Relaxed structures: Mn4SiGe3

Biaxial strain was applied to Mn4SiGe3 in the (11-20) plane. Positive strain is tensile. Indices refer to the conventional cell of the ordered crystal (R3). On the cubic axes of the simpler crystal in which Si and Ge aren't told apart, (11-20) is of the type {110}. The atoms and the rest of the lattice relaxed, so that the only stress is the imposed one.

Mn4SiGe3 (R3), -3% biaxial strain in the (11-20) plane, spin-polarized, relaxed in PBE (doubtful: the run may have ended in a false, metastable or unconverged electronic or spin state):
8
Lattice="0.0366 -3.2147 3.3456 -4.567 0.0003 -0.0008 0.0355 -3.2179 -3.3487" pbc="T T T"
Mn -1.626 -3.235 -2.43
Ge -3.818 -2.617 -1.658
Ge -0.66 -4.813 -0.637
Mn -2.846 -4.061 0.017
Si -1.539 -2.198 -0.008
Mn -3.937 -1.632 0.741
Mn -0.605 -3.955 1.661
Ge -2.948 -3.219 2.298

Mn4SiGe3 (R3), -1.5% biaxial strain in the (11-20) plane, spin-polarized, relaxed in PBE:
8
Lattice="0.0375 -3.2641 3.3776 -4.6376 0.0003 -0.0013 0.0357 -3.2679 -3.3814" pbc="T T T"
Mn -1.646 -3.286 -2.438
Ge -3.875 -2.657 -1.677
Ge -0.668 -4.887 -0.643
Mn -2.893 -4.126 0.024
Si -1.563 -2.233 -0.008
Mn -3.994 -1.664 0.732
Mn -0.625 -4.011 1.669
Ge -2.994 -3.263 2.321

Mn4SiGe3 (R3), +1.5% biaxial strain in the (11-20) plane, spin-polarized, relaxed in PBE:
8
Lattice="0.0366 -3.3663 3.3084 -4.7789 0.0003 0.0016 0.0388 -3.3647 -3.3068" pbc="T T T"
Mn -1.699 -3.399 -2.388
Ge -4.001 -2.727 -1.646
Ge -0.701 -5.044 -0.619
Mn -2.962 -4.254 -0.02
Si -1.61 -2.306 0.003
Mn -4.112 -1.696 0.738
Mn -0.633 -4.133 1.678
Ge -3.096 -3.363 2.265

Mn4SiGe3 (R3), +3% biaxial strain in the (11-20) plane, spin-polarized, relaxed in PBE:
8
Lattice="0.0356 -3.4161 3.2752 -4.8495 0.0003 0.0038 0.0409 -3.4144 -3.2736" pbc="T T T"
Mn -1.723 -3.455 -2.367
Ge -4.063 -2.767 -1.626
Ge -0.718 -5.126 -0.611
Mn -2.994 -4.318 -0.037
Si -1.634 -2.34 0.003
Mn -4.171 -1.713 0.74
Mn -0.638 -4.193 1.678
Ge -3.15 -3.409 2.241

Mn4SiGe3 (R3), +3% biaxial strain in the (11-20) plane, other dimensions held, spin-polarized, relaxed in PBE:
8
Lattice="0.0383 -3.4152 3.3424 -4.8495 0.0003 0 0.0383 -3.4152 -3.3424" pbc="T T T"
Mn -1.731 -3.452 -2.423
Ge -4.059 -2.771 -1.663
Ge -0.716 -5.12 -0.625
Mn -2.994 -4.304 -0.024
Si -1.631 -2.336 0
Mn -4.179 -1.723 0.753
Mn -0.636 -4.202 1.697
Ge -3.145 -3.412 2.285
